Relaxed structures: In2AlAsSb2

In In2AlAsSb2, every As atom was replaced by N or P. Each began in the structure of In2AlAsSb2, and the atoms and the lattice relaxed within its symmetry.

In2AlAsSb2 (I-4m2), relaxed in PBEsol+D3 (GPAW):
{"group": "I-4m2", "cell": {"a": 4.385, "c": 18.607}, "sites": [["Al", "2b", 0, 0, 0.5], ["As", "2d", 0, 0.5, 0.75], ["In", "4e", 0, 0, 0.171], ["Sb", "4f", 0, 0.5, 0.0802]]}

In2AlAsSb2 (I-4m2), relaxed in rSCAN (VASP):
{"group": "I-4m2", "cell": {"a": 4.438, "c": 18.872}, "sites": [["Al", "2b", 0, 0, 0.5], ["As", "2d", 0, 0.5, 0.75], ["In", "4e", 0, 0, 0.1711], ["Sb", "4f", 0, 0.5, 0.0798]]}

In2AlNSb2 (I-4m2), relaxed in r2SCAN (VASP):
{"group": "I-4m2", "cell": {"a": 4.184, "c": 17.614}, "sites": [["Al", "2b", 0, 0, 0.5], ["In", "4e", 0, 0, 0.194], ["N", "2d", 0, 0.5, 0.75], ["Sb", "4f", 0, 0.5, 0.0898]]}

In2AlNSb2 (I-4m2), relaxed in rSCAN (VASP):
{"group": "I-4m2", "cell": {"a": 4.18, "c": 17.624}, "sites": [["Al", "2b", 0, 0, 0.5], ["In", "4e", 0, 0, 0.194], ["N", "2d", 0, 0.5, 0.75], ["Sb", "4f", 0, 0.5, 0.0898]]}

In2AlNSb2 (I-4m2), relaxed in LDA (SIESTA):
{"group": "I-4m2", "cell": {"a": 4.127, "c": 17.642}, "sites": [["Al", "2b", 0, 0, 0.5], ["In", "4e", 0, 0, 0.1941], ["N", "2d", 0, 0.5, 0.75], ["Sb", "4f", 0, 0.5, 0.0899]]}

In2AlPSb2 (I-4m2), relaxed in r2SCAN (VASP):
{"group": "I-4m2", "cell": {"a": 4.387, "c": 18.672}, "sites": [["Al", "2b", 0, 0, 0.5], ["In", "4e", 0, 0, 0.1746], ["P", "2d", 0, 0.5, 0.75], ["Sb", "4f", 0, 0.5, 0.0815]]}

In2AlPSb2 (I-4m2), relaxed in PBEsol+D3 (GPAW):
{"group": "I-4m2", "cell": {"a": 4.336, "c": 18.406}, "sites": [["Al", "2b", 0, 0, 0.5], ["In", "4e", 0, 0, 0.1748], ["P", "2d", 0, 0.5, 0.75], ["Sb", "4f", 0, 0.5, 0.082]]}

In2AlPSb2 (I-4m2), relaxed in rSCAN (VASP):
{"group": "I-4m2", "cell": {"a": 4.386, "c": 18.66}, "sites": [["Al", "2b", 0, 0, 0.5], ["In", "4e", 0, 0, 0.1746], ["P", "2d", 0, 0.5, 0.75], ["Sb", "4f", 0, 0.5, 0.0815]]}

In2AlPSb2 (I-4m2), relaxed in LDA (SIESTA):
{"group": "I-4m2", "cell": {"a": 4.346, "c": 18.5}, "sites": [["Al", "2b", 0, 0, 0.5], ["In", "4e", 0, 0, 0.1744], ["P", "2d", 0, 0.5, 0.75], ["Sb", "4f", 0, 0.5, 0.0817]]}

In2AlPSb2 (I-4m2), held on the lattice of In2AlAsSb2, relaxed in r2SCAN (VASP):
{"group": "I-4m2", "cell": {"a": 4.442, "c": 18.84}, "sites": [["Al", "2b", 0, 0, 0.5], ["In", "4e", 0, 0, 0.1744], ["P", "2d", 0, 0.5, 0.75], ["Sb", "4f", 0, 0.5, 0.0815]]}

In2AlPSb2 (I-4m2), held on the lattice of In2AlAsSb2, relaxed in rSCAN (VASP):
{"group": "I-4m2", "cell": {"a": 4.442, "c": 18.841}, "sites": [["Al", "2b", 0, 0, 0.5], ["In", "4e", 0, 0, 0.1745], ["P", "2d", 0, 0.5, 0.75], ["Sb", "4f", 0, 0.5, 0.0815]]}

In2AlPSb2 (I-4m2), held on the lattice of In2AlAsSb2, relaxed in LDA (SIESTA):
{"group": "I-4m2", "cell": {"a": 4.403, "c": 18.648}, "sites": [["Al", "2b", 0, 0, 0.5], ["In", "4e", 0, 0, 0.1743], ["P", "2d", 0, 0.5, 0.75], ["Sb", "4f", 0, 0.5, 0.0818]]}
